Relaxed structures: GaAl2Sb3

Films of GaAl2Sb3 with (010) faces were cut to different thicknesses. Each has the bulk's composition, and bare surfaces. Indices refer to the conventional cell of the ordered crystal (Cm). On the cubic axes of the simpler crystal in which Al and Ga aren't told apart, (010) is of the type {110}. The in-plane lattice was held at the bulk's, and all atoms relaxed.

The (010) surface of GaAl2Sb3 (Cm), 6.5 Å film, relaxed in PBEsol (VASP):
12
Lattice="7.5338 0.0005 0 -2.5073 7.1018 0 0 0 17.3757" pbc="T T F"
Sb 1.696 3.224 6.249
Sb 4.225 6.797 6.249
Ga -0.635 2.225 6.98
Al 1.896 5.764 7.005
Al 2.669 2.561 8.688
Sb 5.235 3.403 8.688
Al 5.176 6.102 8.688
Sb 0.208 6.959 8.688
Ga -0.635 2.225 10.395
Al 1.896 5.764 10.371
Sb 1.696 3.224 11.127
Sb 4.225 6.797 11.127

The (010) surface of GaAl2Sb3 (Cm), 13.0 Å film, relaxed in PBEsol (VASP):
24
Lattice="7.5338 0.0005 0 -2.5073 7.1018 0 0 0 23.8988" pbc="T T F"
Sb 1.734 3.193 6.217
Sb 4.271 6.769 6.239
Ga -0.536 2.159 7.075
Al 2.004 5.684 7.1
Al 2.815 2.45 8.557
Al 5.331 6 8.58
Sb 5.338 3.327 8.744
Sb 0.315 6.884 8.738
Sb 1.592 3.306 10.793
Sb 4.117 6.866 10.82
Ga 6.619 2.424 10.914
Al 1.589 5.98 10.92
Al 2.843 2.429 12.979
Ga 5.365 5.975 12.985
Sb 5.37 3.315 13.079
Sb 0.338 6.857 13.106
Sb 1.569 3.334 15.161
Sb 4.085 6.878 15.154
Al 6.585 2.449 15.319
Al 1.561 6.001 15.341
Al 3.257 2.133 16.798
Ga -1.79 5.71 16.824
Sb 5.524 3.218 17.66
Sb 0.481 6.744 17.681

The (010) surface of GaAl2Sb3 (Cm), 19.6 Å film, relaxed in PBEsol (VASP):
36
Lattice="7.5338 0.0005 0 -2.5073 7.1018 0 0 0 30.422" pbc="T T F"
Sb 1.767 3.169 6.227
Sb 4.304 6.746 6.247
Ga -0.508 2.139 7.071
Al 2.03 5.666 7.089
Al 2.839 2.434 8.575
Al 5.353 5.984 8.598
Sb 5.364 3.31 8.733
Sb 0.339 6.867 8.717
Sb 1.622 3.284 10.819
Sb 4.144 6.845 10.846
Ga 6.649 2.403 10.891
Al 1.618 5.958 10.888
Al 2.873 2.408 13.013
Sb 5.389 3.306 13.04
Ga 5.384 5.96 13.026
Sb 0.351 6.844 13.052
Al 6.656 2.405 15.211
Sb 1.635 3.29 15.211
Al 1.626 5.951 15.211
Sb 4.144 6.836 15.211
Al 2.873 2.408 17.409
Sb 5.389 3.306 17.382
Ga 5.384 5.96 17.396
Sb 0.351 6.844 17.37
Ga 6.649 2.403 19.531
Al 1.618 5.958 19.534
Sb 1.622 3.284 19.603
Sb 4.144 6.845 19.576
Sb 5.364 3.31 21.689
Sb 0.339 6.867 21.705
Al 2.839 2.434 21.847
Al 5.353 5.984 21.824
Al 2.03 5.666 23.333
Ga -0.508 2.139 23.351
Sb 1.767 3.169 24.195
Sb 4.304 6.746 24.175
